Relaxed structures: Sb2FeAlO6

In Sb2FeAlO6, every Fe atom was replaced by Sc or Ru. Each began in the structure of Sb2FeAlO6, and the atoms and the lattice relaxed within its symmetry.

Sb2FeAlO6 (C2/m), spin-polarized, unstable to distortion according to a learned potential, relaxed in PW91 (SIESTA) (doubtful):
{"group": "C2/m", "cell": {"a": 5.616, "b": 5.332, "c": 7.833, "beta": 90.8}, "sites": [["Al", "2d", 0, 0.5, 0.5], ["Fe", "2b", 0, 0.5, 0], ["O", "4e", 0.25, 0.25, 0], ["O", "4f", 0.25, 0.25, 0.5], ["O", "4i", 0.0276, 0.5, 0.7392], ["Sb", "4i", 0.0956, 0, 0.2562]]}

Sb2ScAlO6 (C2/m), unstable to distortion according to a learned potential, relaxed in PW91 (SIESTA):
{"group": "C2/m", "cell": {"a": 5.996, "b": 5.519, "c": 7.745, "beta": 91.35}, "sites": [["Al", "2d", 0, 0.5, 0.5], ["O", "4e", 0.25, 0.25, 0], ["O", "4f", 0.25, 0.25, 0.5], ["O", "4i", 0.0306, 0.5, 0.7337], ["Sb", "4i", 0.1184, 0, 0.2588], ["Sc", "2b", 0, 0.5, 0]]}

Sb2RuAlO6 (C2/m), spin-polarized, unstable to distortion according to a learned potential, relaxed in PW91 (SIESTA):
{"group": "C2/m", "cell": {"a": 5.773, "b": 5.427, "c": 7.741, "beta": 92.43}, "sites": [["Al", "2d", 0, 0.5, 0.5], ["O", "4e", 0.25, 0.25, 0], ["O", "4f", 0.25, 0.25, 0.5], ["O", "4i", 0.0421, 0.5, 0.741], ["Ru", "2b", 0, 0.5, 0], ["Sb", "4i", 0.0887, 0, 0.2586]]}

Sb2ScAlO6 (C2/m), held on the lattice of Sb2FeAlO6, relaxed in PBEsol (VASP):
{"group": "C2/m", "cell": {"a": 5.596, "b": 5.256, "c": 7.483, "beta": 90.13}, "sites": [["Al", "2d", 0, 0.5, 0.5], ["O", "4e", 0.25, 0.25, 0], ["O", "4f", 0.25, 0.25, 0.5], ["O", "4i", 0.0289, 0.5, 0.7344], ["Sb", "4i", 0.1037, 0, 0.2589], ["Sc", "2b", 0, 0.5, 0]]}

Sb2ScAlO6 (C2/m), held on the lattice of Sb2FeAlO6, relaxed in PW91 (SIESTA):
{"group": "C2/m", "cell": {"a": 5.615, "b": 5.331, "c": 7.833, "beta": 90.8}, "sites": [["Al", "2d", 0, 0.5, 0.5], ["O", "4e", 0.25, 0.25, 0], ["O", "4f", 0.25, 0.25, 0.5], ["O", "4i", 0.027, 0.5, 0.7344], ["Sb", "4i", 0.0937, 0, 0.2589], ["Sc", "2b", 0, 0.5, 0]]}
